Fe2PtPd9 (P4/mmm)

Fe2PtPd9 was modelled from Fe2PtNi9 (P4/mmm; itself made from Ni3Fe by substitution) by replacing Ni by Pd.

Method
GPAW relaxed the cell in PBE, with GPAW's PBE PAW data sets, plane waves to 600 eV, Gaussian smearing of 0.1 eV. That geometry also served for r2SCAN (VASP). A copy was also relaxed with the machine-learned potential PET-OMat-S and PBEsol (VASP).

Computing times, on virtual CPUs of a shared server
Method | k-points | One run
PBE (GPAW) | 8×8×3 | 6.1 min on 8 CPUs
PBEsol (VASP) | 8×8×3 | not given
r2SCAN (VASP) | 8×8×3 | not given
PET-OMat-S | n/a | under 1 s on 1 CPU
One run is the wall time to compute the 12-atom cell from scratch, at fixed geometry with those k-points, plus any analysis of its bands, orbitals and charges, which differs between methods.

The density of states is a broadened average over interpolated bands, and can be 20% or more from the value at the Fermi level itself. The spins were started parallel, and another order may lie lower.

Structure
{"space_group": "P4/mmm (No. 123)", "abc_angstrom": [3.916, 3.916, 11.688], "angles": [90, 90, 90], "sites": [["Fe", "2g", 0, 0, 0.1675], ["Pd", "2f", 0, 0.5, 0], ["Pd", "2h", 0.5, 0.5, 0.1636], ["Pd", "4i", 0, 0.5, 0.3263], ["Pd", "1d", 0.5, 0.5, 0.5], ["Pt", "1b", 0, 0, 0.5]]}

Properties
Property | PBE | PET-OMat-S | r2SCAN | PBEsol
Formation energy (eV/atom) | −0.083 | −0.091 | n/a | −0.068
Spin moment per atom (μB) | 0.79 | n/a | 0.85 | 0.77
Volume per atom (Å³) | 14.94 | 14.89 | n/a | 14.20
Bulk modulus (GPa) | n/a | 150 | n/a | n/a
Density of states within 0.4 eV of E_F (states/eV per atom) | 1.08 | n/a | 0.85 | 1.08

It has no band gap in PBE, and the states at the Fermi level are mainly Pd d. The force field EAM disagrees on the bulk modulus, giving 200 GPa.

Stability
At 0 K, PET-OMat-S finds no imaginary vibration in a supercell of 48 atoms.